Relaxed structures: HgPSe2

Hydrostatic pressure was applied to HgPSe2. The atoms and the lattice relaxed at each pressure.

HgPSe2 (R-3m), unstable to distortion according to a learned potential, relaxed in PBE (VASP):
{"group": "R-3m", "cell": {"a": 3.868, "c": 20.698}, "sites": [["Hg", "3b", 0, 0, 0.5], ["P", "3a", 0, 0, 0], ["Se", "6c", 0, 0, 0.2639]]}

HgPSe2 (R-3m), at 0.5 GPa, relaxed in PBE (VASP):
{"group": "R-3m", "cell": {"a": 3.86, "c": 20.606}, "sites": [["Hg", "3b", 0, 0, 0.5], ["P", "3a", 0, 0, 0], ["Se", "6c", 0, 0, 0.2637]]}

HgPSe2 (R-3m), at 1 GPa, relaxed in PBE (VASP):
{"group": "R-3m", "cell": {"a": 3.852, "c": 20.522}, "sites": [["Hg", "3b", 0, 0, 0.5], ["P", "3a", 0, 0, 0], ["Se", "6c", 0, 0, 0.2635]]}

HgPSe2 (R-3m), at 1.5 GPa, relaxed in PBE (VASP):
{"group": "R-3m", "cell": {"a": 3.844, "c": 20.443}, "sites": [["Hg", "3b", 0, 0, 0.5], ["P", "3a", 0, 0, 0], ["Se", "6c", 0, 0, 0.2633]]}
